Relaxed structures: MoReS4

Hydrostatic pressure was applied to MoReS4. The atoms and the lattice relaxed at each pressure.

MoReS4 (R3m), at 1.5 GPa, relaxed in PBE+D3(BJ) (VASP):
{"group": "R3m", "cell": {"a": 3.131, "c": 35.179}, "sites": [["Mo", "3a", 0, 0, 0.0002], ["Re", "3a", 0, 0, 0.5002], ["S", "3a", 0, 0, 0.289], ["S", "3a", 0, 0, 0.3782], ["S", "3a", 0, 0, 0.7885], ["S", "3a", 0, 0, 0.8778]]}

MoReS4 (R3m), at 3 GPa, relaxed in PBE+D3(BJ) (VASP):
{"group": "R3m", "cell": {"a": 3.115, "c": 34.765}, "sites": [["Mo", "3a", 0, 0, 0.0002], ["Re", "3a", 0, 0, 0.5003], ["S", "3a", 0, 0, 0.2883], ["S", "3a", 0, 0, 0.3788], ["S", "3a", 0, 0, 0.7878], ["S", "3a", 0, 0, 0.8785]]}

MoReS4 (R3m), at 4.5 GPa, relaxed in PBE+D3(BJ) (VASP):
{"group": "R3m", "cell": {"a": 3.101, "c": 34.427}, "sites": [["Mo", "3a", 0, 0, 0.9998], ["Re", "3a", 0, 0, 0.4996], ["S", "3a", 0, 0, 0.1209], ["S", "3a", 0, 0, 0.2129], ["S", "3a", 0, 0, 0.6207], ["S", "3a", 0, 0, 0.7122]]}
